Computed properties of NbMo2Mn6Si3 (C2/m)

This crystal was modelled from WMn2Si (P4/mmm) by replacing 66.7% of the W by Mo in an ordered pattern, then replacing W by Nb.

We optimised the atoms and lattice with plane-wave r2SCAN in our DFT code, keeping the symmetry. For comparison we relaxed it with the hybrid HSE06 (our DFT code), PBEsol (our DFT code) and the machine-learned potential SevenNet-l3i5.

Computing times, on virtual CPUs of a shared AMD EPYC server
Method | k-points | One run
r2SCAN (our DFT code) | 7×7×6 | 2.1 min on 1 CPU
r2SCAN (VASP) | 7×7×6 | not given
PBEsol (our DFT code) | 7×7×6 | 84 s on 1 CPU
r2SCAN (our DFT code, second run) | 7×7×6 | 94 s on 1 CPU
rMS-RPBEl (VASP) | 7×7×6 | not given
HSE06 (our DFT code) | 7×7×6 | 1.9 min on 8 CPUs
HISS (our DFT code) | 7×7×6 | 1.8 min on 8 CPUs
SevenNet-l3i5 | n/a | under 1 s on 1 CPU
One run is the wall time to compute the 12-atom cell from scratch, at fixed geometry with those k-points, plus any analysis of its bands, orbitals and charges, which differs between methods.

The properties listed below are for a state with no moment on Mn. The formation energy's elemental references include antiferromagnetic fcc Mn. HSE06 tends to make a metal's bands too wide and its moments too large, so a GGA is often nearer to measurement. The density of states is a broadened average over interpolated bands, and can be 20% or more from the value at the Fermi level itself.

data_NbMo2Mn6Si3
_symmetry_space_group_name_H-M 'C2/m'
_symmetry_Int_Tables_number 12
_cell_length_a 8.232
_cell_length_b 5.691
_cell_length_c 6.421
_cell_angle_alpha 90
_cell_angle_beta 106.14
_cell_angle_gamma 90
loop_
_atom_site_label
_atom_site_fract_x
_atom_site_fract_y
_atom_site_fract_z
Si1 0.1666 0 0.6662
Si2 0 0.5 0
Mn1 0.0853 0.2517 0.3373
Mn2 0.25 0.25 0
Mo1 0.3341 0 0.3332
Nb1 0 0 0

Property | r2SCAN | HSE06 | PBEsol | SevenNet-l3i5
Formation energy (eV/atom) | −0.097 | 0.521 | −0.340 | −0.270
Volume per atom (Å³) | 12.04 | 11.87 | 11.91 | 12.52
Density of states within 0.4 eV of E_F (states/eV per atom) | 0.70 | 0.54 | 0.75 | n/a
Highest phonon at Γ (cm⁻¹) | n/a | n/a | 362 | 368

It has no band gap in r2SCAN, and the states at the Fermi level are mainly Mn d. It has none in HSE06 or HISS either.

At 0 K, PBEsol finds no imaginary vibration at the zone centre.